Cu3AgCd2Si2S8 (C2)

This crystal was built from Cu2CdSiTe4 (I-42m) by replacing 25% of the Cu by Ag in an ordered pattern, then replacing Te by S.

Structure relaxed by HSE06 in the program VASP. Relaxed separately: r2SCAN (VASP) and the machine-learned potential PET-OMAD-S.

Computing times, on virtual CPUs of a shared Intel Xeon server
Method | k-points | One run
HSE06 (VASP) | 3×3×2 | 7.9 min on 16 CPUs
r2SCAN (VASP) | 4×4×3 | 3.4 min on 8 CPUs
OFR2 (VASP) | 4×4×3 | 6 min on 2 CPUs
r2SCANh (VASP) | 2×2×2 | 2.6 min on 12 CPUs
PET-OMAD-S | n/a | under 1 s on 1 CPU
One run is the wall time to compute the 16-atom cell from scratch, at fixed geometry with those k-points, plus any analysis of its bands, orbitals and charges, which differs between methods. Semilocal runs correct the energies, forces and stresses of HSE06 (VASP) for a coarse k-mesh, and a single run's time leaves them out.

The formation energy's elemental references include the S8 molecule. The HSE06 k-mesh is coarse, which can put its gap about 0.05 eV off.

Property | Method and value
Band gap (eV) | HSE06 gives 2.24, r2SCAN gives 1.31
Formation energy (eV/atom) | HSE06 gives −0.614, r2SCAN gives −0.621, PET-OMAD-S gives −0.526
Volume per atom (Å³) | HSE06 gives 20.12, r2SCAN gives 19.81, PET-OMAD-S gives 19.31
Bulk modulus (GPa) | PET-OMAD-S gives 78

In HSE06 the gap is direct; the valence edge is mainly Cu d and S p; the conduction edge is mainly S s and Cd s. Local-orbital BLYP in the program SIESTA disagrees on the volume per atom, giving 21.65 Å³.

At 0 K, PET-OMAD-S finds no imaginary vibration in a supercell of 64 atoms.

{"space_group": "C2 (No. 5)", "abc_angstrom": [7.793, 10.59, 7.801], "angles": [90, 90.01, 90], "sites": [["Si", "4c", 0.2536, 0.75, 0.2451], ["Ag", "2b", 0, 0.5007, 0.5], ["Cu", "2a", 0, 0.9987, 0], ["Cu", "2b", 0, 0.9934, 0.5], ["Cu", "2a", 0, 0.507, 0], ["Cd", "4c", 0.2531, 0.2498, 0.2476], ["S", "4c", 0.0301, 0.3714, 0.768], ["S", "4c", 0.0354, 0.8748, 0.2489], ["S", "4c", 0.2333, 0.1323, 0.5339], ["S", "4c", 0.25, 0.6218, 0.0321]]}